Tetragonal Au2BrF from first principles

This crystal was derived from AuCl (I41/amd) by replacing 50% of the Cl by Br in an ordered pattern, then replacing Cl by F.

How was it computed?
We optimised the atoms and lattice with plane-wave PBE+D3(BJ), keeping the symmetry. For comparison we relaxed it with the machine-learned potential SevenNet-0+D3(BJ) and r2SCAN+D3(BJ)-ATM.

Computing times, on virtual CPUs of a shared Intel Xeon (Granite Rapids) server
Method | k-points | Work | Runs | Total CPU time
PBE+D3(BJ) | 5×5×5 | 3 cells of 8 atoms, relaxed, some with phonons, elastic constants and permittivity | 72 | 92 min
r2SCAN+D3(BJ)-ATM | 5×5×5 | 3 cells of 8 atoms, relaxed, some with phonons, elastic constants and permittivity | 58 | 3 h
SevenNet-0+D3(BJ) | n/a | 3 cells of 8 atoms, relaxed, some with phonons and elastic constants | 70 | 0.5 min
This crystal was computed as one of a series. A total includes any relaxation, mostly from another method's geometry, and further runs for band edges, spin states, other properties or references, whose cells and meshes can differ.

The formation energy's elemental references include the Br2 molecule.

Where are the atoms?
The crystal is tetragonal (I41md). Its primitive cell in extended XYZ format, in Å:
8
Lattice="-3.339 3.339 3.9751 3.339 -3.339 3.9751 3.339 3.339 -3.9751" pbc="T T T"
Br 0 0 5.361
Br 3.339 0 3.373
F 0 0 2.464
F 3.339 0 0.476
Au 1.578 3.339 3.044
Au 0 5.1 1.057
Au 0 1.578 1.057
Au -1.578 3.339 3.044

What does the calculation predict?
Band gap (eV): PBE+D3(BJ) gives 0.78, r2SCAN+D3(BJ)-ATM gives 1.15
Formation energy (eV/atom): PBE+D3(BJ) gives −0.333, SevenNet-0+D3(BJ) gives −0.357
Volume per atom (Å³): PBE+D3(BJ) gives 22.16, SevenNet-0+D3(BJ) gives 19.69, r2SCAN+D3(BJ)-ATM gives 22.19
Bulk modulus (GPa): PBE+D3(BJ) gives 24, SevenNet-0+D3(BJ) gives 30, r2SCAN+D3(BJ)-ATM gives 25
Harmonic-mean electron mass (m_e): PBE+D3(BJ) gives 0.908

In PBE+D3(BJ) the gap is direct; the valence edge is mainly Au d and Br p; the conduction edge is mainly Au d, Au s and Br p.

What is known of its stability?
At 0 K, PBE+D3(BJ) finds no imaginary vibration at the zone centre.